Relaxed structures: MoCrBi4

A uniaxial stress strained MoCrBi4 along [001]. Positive strain is tensile. Indices refer to the conventional cell of the ordered crystal (P2). The atoms and the rest of the lattice relaxed, so that the only stress is the imposed one.

MoCrBi4 (C2), +1% uniaxial strain along [001], spin-polarized, relaxed in PBEsol:
{"group": "P2", "cell": {"a": 6.262, "b": 3.355, "c": 7.248, "beta": 90.39}, "sites": [["Bi", "2e", 0.1869, 0.002, 0.3542], ["Bi", "2e", 0.3163, 0.4992, 0.8543], ["Cr", "1a", 0, 0.9988, 0], ["Mo", "1d", 0.5, 0.4988, 0.5]]}

MoCrBi4 (C2), +2% uniaxial strain along [001], spin-polarized, relaxed in PBEsol:
{"group": "P2", "cell": {"a": 6.225, "b": 3.357, "c": 7.32, "beta": 90.39}, "sites": [["Bi", "2e", 0.1864, 0.0022, 0.3535], ["Bi", "2e", 0.3175, 0.499, 0.8532], ["Cr", "1a", 0, 0.9988, 0], ["Mo", "1d", 0.5, 0.4988, 0.5]]}

MoCrBi4 (C2), +3% uniaxial strain along [001], spin-polarized, relaxed in PBEsol:
{"group": "P2", "cell": {"a": 6.19, "b": 3.357, "c": 7.392, "beta": 90.37}, "sites": [["Bi", "2e", 0.1858, 0.0023, 0.3528], ["Bi", "2e", 0.3186, 0.4988, 0.8522], ["Cr", "1a", 0, 0.999, 0], ["Mo", "1d", 0.5, 0.4988, 0.5]]}

MoCrBi4 (C2), +3% uniaxial strain along [001], other dimensions held, spin-polarized, relaxed in PBEsol:
{"group": "P2", "cell": {"a": 6.299, "b": 3.357, "c": 7.392, "beta": 90.42}, "sites": [["Bi", "2e", 0.1866, 0.0024, 0.3554], ["Bi", "2e", 0.3195, 0.4989, 0.8528], ["Cr", "1a", 0, 0.999, 0], ["Mo", "1d", 0.5, 0.4985, 0.5]]}
